Relaxed structures: Sc2InGaO6

One point defect at a time was put into Sc2InGaO6: Ga vacancy; Ga-on-In antisite; Sc interstitial. The perfect cell has 40 atoms. Its lattice was held, and the atoms relaxed.

A neutral Ga vacancy in Sc2InGaO6 (R3), 40-atom cell, spin-polarized, relaxed in PBEsol (VASP):
{"group": "R3", "cell": {"a": 10.578, "c": 14.152}, "sites": [["Ga", "9b", 0.1646, 0.8312, 0.4802], ["In", "3a", 0, 0, 0.6387], ["In", "9b", 0.0022, 0.503, 0.6372], ["O", "9b", 0.0077, 0.1574, 0.2572], ["O", "9b", 0.0077, 0.6471, 0.2456], ["O", "9b", 0.0101, 0.3396, 0.0891], ["O", "9b", 0.0199, 0.8134, 0.0823], ["O", "9b", 0.0211, 0.1903, 0.5796], ["O", "9b", 0.1586, 0.1491, 0.7525], ["O", "9b", 0.1595, 0.6731, 0.0865], ["O", "9b", 0.1755, 0.4815, 0.5843], ["Sc", "3a", 0, 0, 0.3447], ["Sc", "3a", 0, 0, 0.8536], ["Sc", "9b", 0.0055, 0.4992, 0.8543], ["Sc", "9b", 0.0065, 0.5005, 0.3566]]}

A neutral Ga-on-In antisite in Sc2InGaO6 (R3), 40-atom cell, relaxed in PBEsol (VASP):
{"group": "R3", "cell": {"a": 10.578, "c": 14.152}, "sites": [["Ga", "3a", 0, 0, 0.1454], ["Ga", "3a", 0, 0, 0.6417], ["Ga", "9b", 0.1655, 0.83, 0.4783], ["In", "9b", 0.0006, 0.5014, 0.6411], ["O", "9b", 0.0037, 0.6444, 0.2462], ["O", "9b", 0.0059, 0.1482, 0.2481], ["O", "9b", 0.013, 0.8384, 0.0858], ["O", "9b", 0.0156, 0.1742, 0.5866], ["O", "9b", 0.0163, 0.3433, 0.0875], ["O", "9b", 0.1552, 0.1468, 0.7501], ["O", "9b", 0.1577, 0.6728, 0.085], ["O", "9b", 0.1686, 0.4757, 0.58], ["Sc", "3a", 0, 0, 0.3573], ["Sc", "3a", 0, 0, 0.8521], ["Sc", "9b", 0.0054, 0.5013, 0.357], ["Sc", "9b", 0.1678, 0.3378, 0.189]]}

A neutral Sc interstitial in Sc2InGaO6 (R3), 40-atom cell, relaxed in PBEsol (VASP):
{"group": "R3", "cell": {"a": 10.578, "c": 14.152}, "sites": [["Ga", "3a", 0, 0, 0.1925], ["Ga", "9b", 0.0004, 0.4983, 0.1436], ["In", "3a", 0, 0, 0.611], ["In", "9b", 0.1691, 0.3394, 0.969], ["O", "9b", 0.0026, 0.6471, 0.241], ["O", "9b", 0.0044, 0.3284, 0.0887], ["O", "9b", 0.0166, 0.823, 0.0735], ["O", "9b", 0.0219, 0.2089, 0.576], ["O", "9b", 0.026, 0.161, 0.2718], ["O", "9b", 0.1601, 0.6753, 0.0925], ["O", "9b", 0.1665, 0.0197, 0.9205], ["O", "9b", 0.1674, 0.1475, 0.7441], ["Sc", "3a", 0, 0, 0.0219], ["Sc", "3a", 0, 0, 0.382], ["Sc", "3a", 0, 0, 0.827], ["Sc", "9b", 0.007, 0.5046, 0.8488], ["Sc", "9b", 0.0114, 0.5091, 0.3526]]}
